Relaxed structures: Hg2Ge2P3As

In Hg2Ge2P3As, one P atom in 12 (site 2 of 2) was replaced by S or Se. All runs used one cell of 32 atoms, in which the atoms and the lattice relaxed.

Hg2Ge2P3As (C2), relaxed in r2SCAN:
{"group": "C2", "cell": {"a": 12.408, "b": 5.775, "c": 5.806, "beta": 117.44}, "sites": [["As", "2a", 0, 0.7164, 0], ["Ge", "4c", 0.1263, 0.4853, 0.3796], ["Hg", "4c", 0.1303, 0.9994, 0.8673], ["P", "2b", 0, 0.2707, 0.5], ["P", "4c", 0.2491, 0.2358, 0.2821]]}

Hg2Ge2P3As (C2), relaxed in HSE06:
{"group": "C2", "cell": {"a": 12.427, "b": 5.765, "c": 5.794, "beta": 117.28}, "sites": [["As", "2a", 0, 0.7159, 0], ["Ge", "4c", 0.1266, 0.4856, 0.3805], ["Hg", "4c", 0.1295, 0.9988, 0.8677], ["P", "2b", 0, 0.2704, 0.5], ["P", "4c", 0.2491, 0.2365, 0.2813]]}

S substituting for P (site 2 of 2) in Hg2Ge2P3As (C2), 1 in 12, relaxed in r2SCAN:
32
Lattice="-2.6693 5.8007 5.1933 -2.6497 -5.8118 5.2158 12.4058 -0.0212 0.0049" pbc="T T T"
Hg 10.404 0.026 0.691
P 8.546 -1.546 1.491
S 2.302 1.353 1.536
Ge 6.755 -0.107 2.015
P 4.871 -1.366 2.625
P -1.328 1.56 2.61
Ge 9.193 2.815 3.23
Ge 9.171 -2.997 3.251
Ge 2.986 -0.116 3.262
P 1.156 -1.511 3.719
P 7.403 1.363 3.751
Hg -0.744 0.017 4.534
Hg 5.509 2.891 4.547
Hg 5.515 -2.907 4.557
As 3.581 -4.633 5.216
As 9.732 -1.675 5.229
As 3.554 1.222 5.22
As 9.709 4.151 5.224
Hg 1.834 -2.8 5.783
Hg 7.76 0.007 5.885
Hg 1.601 2.863 5.923
P 5.894 -1.549 6.69
P -0.314 1.348 6.675
Ge -2.11 -2.973 7.201
Ge 4.091 -0.119 7.198
Ge -2.084 2.819 7.166
P 2.208 -1.395 7.831
P 8.407 1.585 7.79
Ge 0.322 -0.115 8.415
P -1.412 -1.595 8.976
P 4.722 1.342 8.95
Hg -3.435 -0.161 9.441

S substituting for P (site 2 of 2) in Hg2Ge2P3As (C2), 1 in 12, relaxed in PBEsol:
32
Lattice="-2.6506 5.7651 5.1594 -2.6345 -5.7681 5.1711 12.3906 -0.0174 0.0375" pbc="T T T"
Hg 10.389 0.03 0.711
P 8.548 -1.533 1.479
S 2.316 1.348 1.5
Ge 6.757 -0.101 2.018
P 4.874 -1.372 2.615
P -1.318 1.53 2.586
Ge 9.165 -2.974 3.249
Ge 9.197 2.802 3.235
Ge 2.995 -0.115 3.251
P 1.156 -1.503 3.713
P 7.407 1.355 3.768
Hg 5.517 -2.88 4.537
Hg -0.716 0.019 4.5
Hg 5.532 2.875 4.528
As 3.586 -4.567 5.188
As 9.731 -1.629 5.211
As 3.568 1.248 5.193
As 9.708 4.151 5.22
Hg 1.793 -2.799 5.767
Hg 7.769 0.016 5.888
Hg 1.607 2.847 5.893
P 5.914 -1.532 6.64
P -0.29 1.342 6.614
Ge -2.096 -2.938 7.144
Ge -2.066 2.802 7.116
Ge 4.102 -0.115 7.157
P 2.223 -1.397 7.785
P 8.418 1.561 7.775
Ge 0.348 -0.106 8.367
P -1.396 -1.575 8.934
P 4.724 1.342 8.917
Hg -3.384 -0.131 9.43

S substituting for P (site 2 of 2) in Hg2Ge2P3As (C2), 1 in 12, relaxed in HSE06:
32
Lattice="-2.6885 5.7956 5.1731 -2.6707 -5.8001 5.1871 12.4841 -0.0191 -0.003" pbc="T T T"
Hg 10.483 0.008 0.684
P 8.599 -1.537 1.467
S 2.329 1.35 1.545
Ge 6.8 -0.109 2.001
P 4.905 -1.364 2.605
P -1.346 1.575 2.595
Ge 9.228 -2.993 3.218
Ge 3.012 -0.129 3.244
Ge 9.242 2.813 3.212
P 1.162 -1.503 3.701
P 7.443 1.369 3.728
Hg 5.543 -2.917 4.527
Hg -0.754 0.007 4.501
Hg 5.536 2.875 4.513
As 3.599 -4.612 5.182
As 9.788 -1.659 5.185
As 3.568 1.235 5.19
As 9.778 4.158 5.193
Hg 1.822 -2.816 5.765
Hg 7.814 -0.004 5.856
Hg 1.604 2.855 5.888
P 5.927 -1.535 6.648
P -0.325 1.364 6.634
Ge -2.107 2.815 7.137
Ge -2.132 -2.963 7.165
Ge 4.116 -0.112 7.158
P 2.216 -1.369 7.786
P 8.455 1.59 7.751
Ge 0.317 -0.104 8.367
P -1.435 -1.567 8.928
P 4.749 1.355 8.901
Hg -3.449 -0.139 9.436

Se substituting for P (site 2 of 2) in Hg2Ge2P3As (C2), 1 in 12, relaxed in r2SCAN:
32
Lattice="-2.6761 5.8209 5.1995 -2.6515 -5.8232 5.2149 12.4455 -0.0268 0.0152" pbc="T T T"
Hg 10.45 0.009 0.714
P 8.574 -1.553 1.498
Se 2.337 1.358 1.477
Ge 6.778 -0.113 2.02
P 4.911 -1.403 2.636
P 11.093 1.548 2.632
Ge 9.201 2.812 3.246
Ge 9.208 -3.007 3.257
Ge 3.037 -0.172 3.316
P 1.17 -1.528 3.732
P 7.404 1.37 3.753
Hg -0.717 0.023 4.533
Hg 5.565 -2.932 4.578
Hg 5.516 2.906 4.559
As 3.61 -4.642 5.22
As 9.757 -1.651 5.22
As 3.573 1.222 5.244
As 9.736 4.147 5.233
Hg 1.88 -2.788 5.801
Hg 7.772 0.012 5.881
Hg 1.6 2.87 5.919
P 5.916 -1.552 6.705
P -0.314 1.357 6.68
Ge -2.176 -2.921 7.205
Ge 4.12 -0.109 7.224
Ge -2.089 2.825 7.173
P 2.228 -1.376 7.846
P 8.429 1.588 7.788
Ge 0.328 -0.103 8.424
P -1.424 -1.579 8.983
P 4.764 1.345 8.975
Hg -3.457 -0.157 9.432

Se substituting for P (site 2 of 2) in Hg2Ge2P3As (C2), 1 in 12, relaxed in PBEsol:
32
Lattice="-2.6576 5.7803 5.1626 -2.6326 -5.7821 5.1778 12.4289 -0.0271 0.0512" pbc="T T T"
Hg 10.434 0.01 0.74
P 8.576 -1.544 1.494
Se 2.349 1.346 1.454
Ge 6.777 -0.113 2.028
P 4.916 -1.418 2.632
P 11.086 1.518 2.647
Ge 9.203 -2.987 3.264
Ge 3.048 -0.176 3.309
Ge 9.201 2.795 3.254
P 1.17 -1.519 3.73
P 7.403 1.357 3.773
Hg -0.694 0.025 4.5
Hg 5.533 2.885 4.543
Hg 5.567 -2.913 4.565
As 3.618 -4.586 5.203
As 9.757 -1.612 5.213
As 3.588 1.238 5.223
As 9.737 4.143 5.232
Hg 1.852 -2.782 5.782
Hg 7.779 0.014 5.884
Hg 1.609 2.847 5.887
P -0.286 1.345 6.623
P 5.937 -1.543 6.663
Ge -2.067 2.806 7.122
Ge -2.156 -2.893 7.154
Ge 4.135 -0.112 7.192
P 2.248 -1.387 7.808
P 8.442 1.558 7.773
Ge 0.356 -0.103 8.379
P -1.402 -1.569 8.947
P 4.772 1.333 8.953
Hg -3.404 -0.14 9.401

Se substituting for P (site 2 of 2) in Hg2Ge2P3As (C2), 1 in 12, relaxed in HSE06:
32
Lattice="-2.6986 5.8106 5.1721 -2.665 -5.8128 5.1919 12.5248 -0.0362 0.0126" pbc="T T T"
Hg 10.532 -0.016 0.713
P 8.631 -1.552 1.481
Se 2.36 1.348 1.491
Ge 6.825 -0.126 2.009
P 4.953 -1.416 2.62
P 11.154 1.558 2.615
Ge 9.268 -3.01 3.233
Ge 9.249 2.802 3.231
Ge 3.071 -0.196 3.297
P 1.18 -1.524 3.718
P 7.443 1.366 3.733
Hg -0.726 0.014 4.497
Hg 5.538 2.88 4.524
Hg 5.597 -2.956 4.554
As 3.633 -4.631 5.198
As 9.814 -1.64 5.183
As 3.59 1.217 5.215
As 9.808 4.143 5.207
Hg 1.859 -2.821 5.782
Hg 7.825 -0.007 5.856
Hg 1.608 2.851 5.873
P -0.32 1.365 6.642
P 5.953 -1.551 6.67
Ge -2.108 2.817 7.139
Ge -2.191 -2.91 7.166
Ge 4.148 -0.117 7.189
P 2.239 -1.367 7.803
P 8.481 1.581 7.753
Ge 0.329 -0.102 8.377
P -1.441 -1.556 8.937
P 4.796 1.34 8.932
Hg -3.464 -0.138 9.419
